Tl5AuO2Se (P4/mmm)

Tl5AuO2Se was derived from Cs5AuO2Te (P4/mmm) by replacing Te by Se, then replacing Cs by Tl.

VASP relaxed the cell in r2SCAN, with PBE PAW potentials (O, Se, Au, Tl_d), a 520 eV cutoff, Gaussian smearing of 0.1 eV. A copy was also relaxed with PBEsol (VASP), the machine-learned potential MACE-MPA-0 and SCAN+rVV10 (VASP).

Computing times, on virtual CPUs of a shared Intel Xeon server
Method | k-points | One run
r2SCAN (VASP) | 5×5×3 | 3.4 min on 1 CPU
PBEsol (VASP) | 5×5×3 | 94 s on 1 CPU
SCAN (VASP) | 5×5×3 | 6 min on 1 CPU
SCAN+rVV10 (VASP) | 5×5×3 | 1.9 min on 4 CPUs
MACE-MPA-0 | n/a | under 1 s on 1 CPU
One run is the wall time to compute the 9-atom cell from scratch, at fixed geometry with those k-points, plus any analysis of its bands, orbitals and charges, which differs between methods.

A machine-learned potential finds that this structure, once disturbed, distorts and gains at least 86 meV per atom. SCAN+rVV10 is the meta-GGA SCAN with nonlocal correlation for dispersion forces. The density of states is a broadened average over interpolated bands, and can be 20% or more from the value at the Fermi level itself.

data_Tl5AuO2Se
_symmetry_space_group_name_H-M 'P4/mmm'
_symmetry_Int_Tables_number 123
_cell_length_a 5.273
_cell_length_b 5.273
_cell_length_c 9.356
_cell_angle_alpha 90
_cell_angle_beta 90
_cell_angle_gamma 90
loop_
_atom_site_label
_atom_site_fract_x
_atom_site_fract_y
_atom_site_fract_z
O1 0 0 0.2859
Se1 0.5 0.5 0
Tl1 0 0 0
Tl2 0 0.5 0.2419
Au1 0 0 0.5

Property | r2SCAN | PBEsol | MACE-MPA-0 | SCAN+rVV10
Formation energy (eV/atom) | −0.348 | −0.248 | −0.367 | −0.297
Volume per atom (Å³) | 28.90 | 27.67 | 30.17 | 28.19
Density of states at E_F (states/eV per atom) | 0.17 | 0.19 | n/a | 0.21
Highest phonon at Γ (cm⁻¹) | n/a | 542 | 504 | n/a

It has no band gap in r2SCAN. In GPAW, PBEsol gives a formation energy of −0.205 eV/atom (while in VASP it gives −0.248 eV/atom).

At 0 K, r2SCAN finds a vibration that is very soft or unstable.